Relaxed structures: ScAuSn

The crystal structure of ScAuSn was changed from P-62m to F-43m, P63/mmc, P-6m2 or Pnma. The composition was held, and the atoms and the lattice relaxed within each structure's symmetry.

ScAuSn (P-62m), unstable to distortion according to a learned potential, relaxed in OFR2 (VASP):
{"group": "P-62m", "cell": {"a": 7.289, "c": 4.055}, "sites": [["Au", "1a", 0, 0, 0], ["Au", "2d", "1/3", "2/3", 0.5], ["Sc", "3f", 0, 0.396, 0], ["Sn", "3g", 0, 0.73, 0.5]]}

ScAuSn (F-43m), relaxed in r2SCAN (our DFT code):
{"group": "F-43m", "cell": {"a": 6.464}, "sites": [["Au", "4c", 0.25, 0.25, 0.25], ["Sc", "4a", 0, 0, 0], ["Sn", "4b", 0, 0, 0.5]]}

ScAuSn (F-43m), relaxed in OFR2 (VASP):
{"group": "F-43m", "cell": {"a": 6.425}, "sites": [["Au", "4c", 0.25, 0.25, 0.25], ["Sc", "4a", 0, 0, 0], ["Sn", "4b", 0, 0, 0.5]]}

ScAuSn (P63/mmc), unstable to distortion according to a learned potential, relaxed in r2SCAN (our DFT code):
{"group": "P6_3/mmc", "cell": {"a": 4.787, "c": 6.277}, "sites": [["Au", "2d", "1/3", "2/3", 0.75], ["Sc", "2c", "1/3", "2/3", 0.25], ["Sn", "2a", 0, 0, 0]]}

ScAuSn (P63/mmc), unstable to distortion according to a learned potential, relaxed in PBEsol (our DFT code):
{"group": "P6_3/mmc", "cell": {"a": 4.751, "c": 6.21}, "sites": [["Au", "2d", "1/3", "2/3", 0.75], ["Sc", "2c", "1/3", "2/3", 0.25], ["Sn", "2a", 0, 0, 0]]}

ScAuSn (P63/mmc), unstable to distortion according to a learned potential, relaxed in OFR2 (VASP):
{"group": "P6_3/mmc", "cell": {"a": 4.758, "c": 6.228}, "sites": [["Au", "2d", "1/3", "2/3", 0.75], ["Sc", "2c", "1/3", "2/3", 0.25], ["Sn", "2a", 0, 0, 0]]}

ScAuSn (P-6m2), relaxed in PBEsol (our DFT code):
{"group": "P-6m2", "cell": {"a": 4.627, "c": 3.259}, "sites": [["Au", "1d", "1/3", "2/3", 0.5], ["Sc", "1a", 0, 0, 0], ["Sn", "1f", "2/3", "1/3", 0.5]]}

ScAuSn (P-6m2), relaxed in OFR2 (VASP):
{"group": "P-6m2", "cell": {"a": 4.63, "c": 3.275}, "sites": [["Au", "1d", "1/3", "2/3", 0.5], ["Sc", "1a", 0, 0, 0], ["Sn", "1f", "2/3", "1/3", 0.5]]}

ScAuSn (Pnma), relaxed in PBEsol (our DFT code):
{"group": "Pnma", "cell": {"a": 6.663, "b": 4.572, "c": 8.041}, "sites": [["Au", "4c", 0.1988, 0.75, 0.5845], ["Sc", "4c", 0.0024, 0.75, 0.227], ["Sn", "4c", 0.2352, 0.25, 0.4133]]}

ScAuSn (Pnma), relaxed in OFR2 (VASP):
{"group": "Pnma", "cell": {"a": 6.81, "b": 4.518, "c": 8.055}, "sites": [["Au", "4c", 0.1856, 0.75, 0.5857], ["Sc", "4c", 0.005, 0.75, 0.2188], ["Sn", "4c", 0.237, 0.25, 0.4114]]}
